Relaxed structures: Pt3SSe5

In a sheet of Pt3SSe5, every Pt atom was replaced by Ti, Ge or Hf. Each began in the structure of Pt3SSe5, and the atoms and the in-plane lattice relaxed within its symmetry.

A sheet of Pt3SSe5, relaxed in PBE (SIESTA):
9
Lattice="-1.8604 -9.6711 0 3.7208 0 0 0 0 15.6228" pbc="T T F"
Se 0 -8.647 6.409
Se 1.86 -5.333 6.381
S 0 -2.135 6.626
Pt 0 -6.448 7.743
Pt 1.86 -3.185 7.802
Pt 0 -0.038 7.817
Se 1.86 -7.518 9.124
Se 0 -4.311 9.133
Se 1.86 -1.068 9.234

A sheet of Ti3SSe5, relaxed in LDA (GPAW):
9
Lattice="-1.7036 -8.8692 0 3.4072 0 0 0 0 15.6739" pbc="T T F"
Se 0 -7.893 6.265
Se 1.704 -4.905 6.265
S 0 -1.979 6.453
Ti 0 -5.907 7.81
Ti 1.704 -2.93 7.802
Ti 0 -0.03 7.8
Se 1.704 -6.907 9.357
Se 0 -3.948 9.376
Se 1.704 -0.978 9.391

A sheet of Ti3SSe5, relaxed in PBE (SIESTA):
9
Lattice="-1.7753 -9.2261 0 3.5506 0 0 0 0 15.6739" pbc="T T F"
Se 0 -8.22 6.242
Se 1.775 -5.095 6.24
S 0 -2.061 6.462
Ti 0 -6.142 7.808
Ti 1.775 -3.043 7.798
Ti 0 -0.039 7.793
Se 1.775 -7.181 9.368
Se 0 -4.108 9.396
Se 1.775 -1.015 9.412

A sheet of Ge3SSe5, relaxed in LDA (GPAW):
9
Lattice="-1.7459 -9.13 0 3.4919 0 0 0 0 15.5918" pbc="T T F"
Se 0 -8.134 6.269
Se 1.746 -5.047 6.265
S 0 -2.008 6.422
Ge 0 -6.086 7.79
Ge 1.746 -3.017 7.762
Ge 0 -0.026 7.778
Se 1.746 -7.114 9.281
Se 0 -4.059 9.281
Se 1.746 -1.03 9.303

A sheet of Ge3SSe5, relaxed in PBE (SIESTA):
9
Lattice="-1.8238 -9.4626 0 3.6477 0 0 0 0 15.5918" pbc="T T F"
Se 0 -8.451 6.223
Se 1.824 -5.217 6.223
S 0 -2.09 6.414
Ge 0 -6.306 7.764
Ge 1.824 -3.126 7.793
Ge 0 -0.034 7.774
Se 1.824 -7.364 9.296
Se 0 -4.215 9.321
Se 1.824 -1.048 9.342

A sheet of Hf3SSe5, relaxed in LDA (GPAW):
9
Lattice="-1.8292 -9.4945 0 3.6584 0 0 0 0 15.789" pbc="T T F"
Se 0 -8.455 6.301
Se 1.829 -5.25 6.298
S 0 -2.12 6.499
Hf 0 -6.326 7.863
Hf 1.829 -3.147 7.873
Hf 0 -0.023 7.866
Se 1.829 -7.384 9.425
Se 0 -4.23 9.451
Se 1.829 -1.042 9.462

A sheet of Hf3SSe5, relaxed in PBE (SIESTA):
9
Lattice="-1.8851 -9.7861 0 3.7701 0 0 0 0 15.789" pbc="T T F"
Se 0 -8.721 6.277
Se 1.885 -5.405 6.274
S 0 -2.185 6.499
Hf 0 -6.519 7.861
Hf 1.885 -3.238 7.873
Hf 0 -0.029 7.862
Se 1.885 -7.611 9.439
Se 0 -4.361 9.469
Se 1.885 -1.074 9.483

A sheet of Ge3SSe5, held on the lattice of Pt3SSe5, relaxed in LDA (GPAW):
9
Lattice="-1.8199 -9.4627 0 3.6397 0 0 0 0 15.6228" pbc="T T F"
Se 0 -8.439 6.315
Se 1.82 -5.228 6.32
S 0 -2.088 6.477
Ge 0 -6.306 7.798
Ge 1.82 -3.127 7.797
Ge 0 -0.034 7.781
Se 1.82 -7.37 9.247
Se 0 -4.206 9.26
Se 1.82 -1.054 9.272

A sheet of Ge3SSe5, held on the lattice of Pt3SSe5, relaxed in PBE (SIESTA):
9
Lattice="-1.8598 -9.6738 0 3.7195 0 0 0 0 15.6228" pbc="T T F"
Se 0 -8.641 6.255
Se 1.86 -5.335 6.258
S 0 -2.137 6.44
Ge 0 -6.444 7.786
Ge 1.86 -3.196 7.809
Ge 0 -0.041 7.778
Se 1.86 -7.526 9.294
Se 0 -4.304 9.318
Se 1.86 -1.071 9.331
